Relaxed structures: YSc2InN4

One point defect at a time was put into strained YSc2InN4: N vacancy (next to 2 In, 3 Sc and 1 Y); Sc vacancy (site 1 of 2); In vacancy. The perfect cell has 40 atoms. Its lattice was held, and the atoms relaxed.

YSc2InN4 (I-4m2), under -0.75% of biaxial strain in the (001) plane, relaxed in r2SCAN:
{"group": "I-4m2", "cell": {"a": 4.591, "c": 9.369}, "sites": [["In", "2c", 0, 0.5, 0.25], ["N", "4e", 0, 0, 0.2588], ["N", "4f", 0, 0.5, 0.5124], ["Sc", "2b", 0, 0, 0.5], ["Sc", "2d", 0, 0.5, 0.75], ["Y", "2a", 0, 0, 0]]}

A neutral N vacancy (next to 2 In, 3 Sc and 1 Y) in YSc2InN4 (I-4m2), under -0.75% of biaxial strain in the (001) plane, 40-atom cell, relaxed in PBEsol:
39
Lattice="-2.2955 -6.8864 4.6401 2.2955 6.8864 4.6401 -6.8864 2.2955 4.6401" pbc="T T T"
In -2.179 0.006 2.321
Sc -0.009 2.439 2.31
N -0.004 2.231 4.474
N -4.59 2.309 4.495
Y -2.29 -2.28 4.607
Sc -4.584 -0.007 4.63
Y -2.292 2.291 4.652
Sc -0.004 4.618 4.658
N -2.299 -4.603 4.781
N -2.298 -0.002 4.814
Sc 0 0 4.768
N -2.295 4.591 4.767
N -4.585 -4.547 6.882
Sc -6.877 -0.143 6.95
N -4.597 -0.044 6.882
N 0 0 6.894
N -0.003 4.531 6.867
N -4.588 4.651 6.867
N -6.902 -2.28 7.036
In -4.591 -2.295 6.958
N -2.28 -2.311 7.036
Sc -2.362 0.011 6.964
In -4.707 2.29 6.961
N -2.359 2.29 7.044
In -0.026 2.289 6.964
Sc -2.295 4.591 6.956
N -2.232 6.892 7.044
N -2.297 -0.014 9.135
N -6.883 0.064 9.114
N -2.295 4.591 9.142
Y 0 0 9.204
Y -4.597 4.576 9.247
Sc -6.883 -2.322 9.298
Y -4.594 0.005 9.292
Sc -2.302 2.302 9.27
N -4.587 6.898 9.421
N -4.588 2.298 9.454
In -6.86 0.006 11.604
Sc -4.524 2.284 11.604

A neutral N vacancy (next to 2 In, 3 Sc and 1 Y) in YSc2InN4 (I-4m2), under -0.75% of biaxial strain in the (001) plane, 40-atom cell, relaxed in r2SCAN:
39
Lattice="-2.2955 -6.8864 4.6844 2.2955 6.8864 4.6844 -6.8864 2.2955 4.6844" pbc="T T T"
In -2.178 0.005 2.34
Sc -0.008 2.43 2.332
N -0.003 2.233 4.52
N -4.588 2.309 4.537
Y -2.29 -2.281 4.65
Sc -4.58 -0.008 4.674
Y -2.294 2.29 4.696
Sc -0.005 4.614 4.703
N -2.296 -4.602 4.823
Sc 0 0 4.81
N -2.295 4.591 4.807
N -2.304 -0.003 4.864
N -4.581 -4.539 6.947
N -4.6 -0.052 6.947
N -0.007 4.523 6.931
N -4.584 4.659 6.931
In -4.591 -2.295 7.024
Sc -6.878 -0.134 7.016
Sc -2.361 0.009 7.031
N 0 0 6.957
In -4.708 2.29 7.024
In -0.025 2.286 7.033
Sc -2.295 4.591 7.021
N -6.903 -2.281 7.104
N -2.279 -2.31 7.104
N -2.36 2.289 7.112
N -2.231 6.893 7.112
N -2.299 -0.014 9.222
N -6.883 0.063 9.205
N -2.295 4.591 9.233
Y 0 0 9.297
Y -4.596 4.577 9.334
Sc -6.882 -2.319 9.387
Y -4.593 0.006 9.38
Sc -2.306 2.303 9.359
N -4.582 2.298 9.548
N -4.59 6.898 9.507
In -6.861 0.009 11.718
Sc -4.525 2.287 11.715

A neutral Sc vacancy (site 1 of 2) in YSc2InN4 (I-4m2), under -0.75% of biaxial strain in the (001) plane, 40-atom cell, spin-polarized, relaxed in PBEsol:
{"group": "I-4", "cell": {"a": 10.266, "c": 9.28}, "sites": [["In", "2d", 0, 0.5, 0.75], ["In", "8g", 0.0997, 0.198, 0.2562], ["N", "4e", 0, 0, 0.2443], ["N", "4f", 0, 0.5, 0.0124], ["N", "8g", 0.0963, 0.7027, 0.755], ["N", "8g", 0.0969, 0.7012, 0.2434], ["N", "8g", 0.1013, 0.2006, 0.9868], ["N", "8g", 0.1111, 0.2214, 0.516], ["Sc", "2c", 0, 0.5, 0.25], ["Sc", "8g", 0.0952, 0.7009, 0.9998], ["Sc", "8g", 0.1009, 0.2002, 0.7478], ["Y", "2a", 0, 0, 0], ["Y", "8g", 0.0975, 0.7078, 0.4996]]}

A neutral Sc vacancy (site 1 of 2) in YSc2InN4 (I-4m2), under -0.75% of biaxial strain in the (001) plane, 40-atom cell, spin-polarized, relaxed in r2SCAN:
{"group": "I-4", "cell": {"a": 10.266, "c": 9.369}, "sites": [["In", "2d", 0, 0.5, 0.75], ["In", "8g", 0.1, 0.1985, 0.2562], ["N", "4e", 0, 0, 0.2436], ["N", "4f", 0, 0.5, 0.0114], ["N", "8g", 0.0966, 0.7026, 0.7549], ["N", "8g", 0.0968, 0.7013, 0.2435], ["N", "8g", 0.1014, 0.2005, 0.9874], ["N", "8g", 0.1107, 0.2207, 0.5149], ["Sc", "2c", 0, 0.5, 0.25], ["Sc", "8g", 0.0954, 0.701, 0.9998], ["Sc", "8g", 0.101, 0.2008, 0.7476], ["Y", "2a", 0, 0, 0], ["Y", "8g", 0.0975, 0.708, 0.4995]]}

A neutral In vacancy in YSc2InN4 (I-4m2), under -0.75% of biaxial strain in the (001) plane, 40-atom cell, spin-polarized, relaxed in PBEsol:
{"group": "I-4", "cell": {"a": 10.266, "c": 9.28}, "sites": [["In", "8g", 0.0981, 0.7019, 0.5], ["N", "4e", 0, 0, 0.2734], ["N", "4f", 0, 0.5, 0.5091], ["N", "8g", 0.0965, 0.702, 0.234], ["N", "8g", 0.0976, 0.2017, 0.4927], ["N", "8g", 0.1003, 0.7006, 0.7641], ["N", "8g", 0.1068, 0.2109, 0.0102], ["Sc", "2b", 0, 0, 0.5], ["Sc", "2d", 0, 0.5, 0.75], ["Sc", "8g", 0.0986, 0.198, 0.2448], ["Sc", "8g", 0.0999, 0.7033, 0.9993], ["Y", "2c", 0, 0.5, 0.25], ["Y", "8g", 0.0985, 0.197, 0.7572]]}

A neutral In vacancy in YSc2InN4 (I-4m2), under -0.75% of biaxial strain in the (001) plane, 40-atom cell, spin-polarized, relaxed in r2SCAN:
{"group": "I-4", "cell": {"a": 10.266, "c": 9.369}, "sites": [["In", "8g", 0.0976, 0.702, 0.5], ["N", "4e", 0, 0, 0.2743], ["N", "4f", 0, 0.5, 0.5092], ["N", "8g", 0.0968, 0.7018, 0.2344], ["N", "8g", 0.0976, 0.2016, 0.4927], ["N", "8g", 0.1004, 0.7005, 0.7635], ["N", "8g", 0.107, 0.2114, 0.0105], ["Sc", "2b", 0, 0, 0.5], ["Sc", "2d", 0, 0.5, 0.75], ["Sc", "8g", 0.099, 0.1988, 0.2445], ["Sc", "8g", 0.0998, 0.7034, 0.9992], ["Y", "2c", 0, 0.5, 0.25], ["Y", "8g", 0.0984, 0.197, 0.7582]]}
